Orthorhombic ZrSi3Ge4 from first principles

ZrSi3Ge4 was modelled from SnSi3Ge4 (Pmm2; itself made from SiGe by substitution) by replacing Sn by Zr.

The geometry is from PBEsol (VASP, 500 eV cutoff) under symmetry constraints. Values from the machine-learned potential PET-OMAD-S and r2SCAN (VASP) follow a separate relaxation.

Computing times, on virtual CPUs of a shared server
Method | k-points | One run
PBEsol (VASP) | 9×4×6 | 2.6 min on 2 CPUs
r2SCAN (VASP) | 9×4×6 | 2.8 min on 2 CPUs
PET-OMAD-S | n/a | under 1 s on 1 CPU
One run is the wall time to compute the 8-atom cell from scratch, at fixed geometry with those k-points, plus any analysis of its bands, orbitals and charges, which differs between methods.

The density of states is a broadened average over interpolated bands, and can be 20% or more from the value at the Fermi level itself.

The crystal is orthorhombic (Pmm2). Its primitive cell in POSCAR format:
ZrSi3Ge4
1.0
0 0 -3.9141
0 8.0601 0
5.8347 0 0
Si Ge Zr
3 4 1
Direct
0.5 0.7343 0.5036
0 0.5 0.0083
0.5 0.2657 0.5036
0.5 0 0.6946
0 0.7341 0.2627
0.5 0.5 0.7687
0 0.2659 0.2627
0 0 0.996

Property | PBEsol | PET-OMAD-S | r2SCAN
Formation energy (eV/atom) | 0.212 | 0.186 | 0.186
Volume per atom (Å³) | 23.01 | 22.98 | 23.39
Density of states at E_F (states/eV per atom) | 0.19 | n/a | 0.06

It has no band gap in PBEsol, and the states at the Fermi level are mainly Zr d and Ge p. The tight-binding model GFN1-xTB has no result, as it failed a test of convergence.

At 0 K, PET-OMAD-S finds it unstable, with imaginary vibration at the zone centre (down to 41i cm⁻¹). In PBEsol it is unstable against its elements.